Computed properties of AuCu4In (Cmmm)

AuCu4In was derived from AuAg4In (Cmmm) by replacing Ag by Cu.

Structure relaxed by r2SCAN in our DFT code. Relaxed separately: PBEsol (our DFT code) and the machine-learned potential PET-OMat-S.

Computing times, on virtual CPUs of a shared AMD EPYC server
Method | k-points | One run
r2SCAN (our DFT code) | 10×10×10 | 88 s on 1 CPU
PBEsol (our DFT code) | 10×10×10 | 58 s on 1 CPU
HLE17 (VASP) | 10×10×10 | not given
r2SCAN+rVV10 (our DFT code) | 10×10×10 | 61 s on 1 CPU
HSEsol (our DFT code) | 8×8×8 | 44 s on 6 CPUs
PET-OMat-S | n/a | under 1 s on 1 CPU
One run is the wall time to compute the 6-atom cell from scratch, at fixed geometry with those k-points, plus any analysis of its bands, orbitals and charges, which differs between methods.

The cell's proportions changed by 42% as it relaxed. A machine-learned potential finds that this structure, once disturbed, distorts and gains at least 7 meV per atom. r2SCAN: This metal's shear constants change too much with the k-mesh or smearing to give. The density of states is a broadened average over interpolated bands, and can be 20% or more from the value at the Fermi level itself.

data_AuCu4In
_symmetry_space_group_name_H-M 'Cmmm'
_symmetry_Int_Tables_number 65
_cell_length_a 4.273
_cell_length_b 9.181
_cell_length_c 4.274
_cell_angle_alpha 90
_cell_angle_beta 90
_cell_angle_gamma 90
loop_
_atom_site_label
_atom_site_fract_x
_atom_site_fract_y
_atom_site_fract_z
Cu1 0 0.3166 0
Cu2 0 0.1818 0.5
In1 0 0.5 0.5
Au1 0 0 0

Property | r2SCAN | PBEsol | PET-OMat-S
Formation energy (eV/atom) | −0.033 | −0.030 | −0.024
Volume per atom (Å³) | 13.97 | 13.75 | 14.39
Bulk modulus (GPa) | 140 | n/a | 122
Density of states at E_F (states/eV per atom) | 0.29 | 0.30 | n/a
Highest phonon at Γ (cm⁻¹) | n/a | 221 | 209

It has no band gap in r2SCAN. It has none in HSEsol either.

At 0 K, PBEsol finds it unstable, with imaginary vibration at the zone centre (down to 35i cm⁻¹).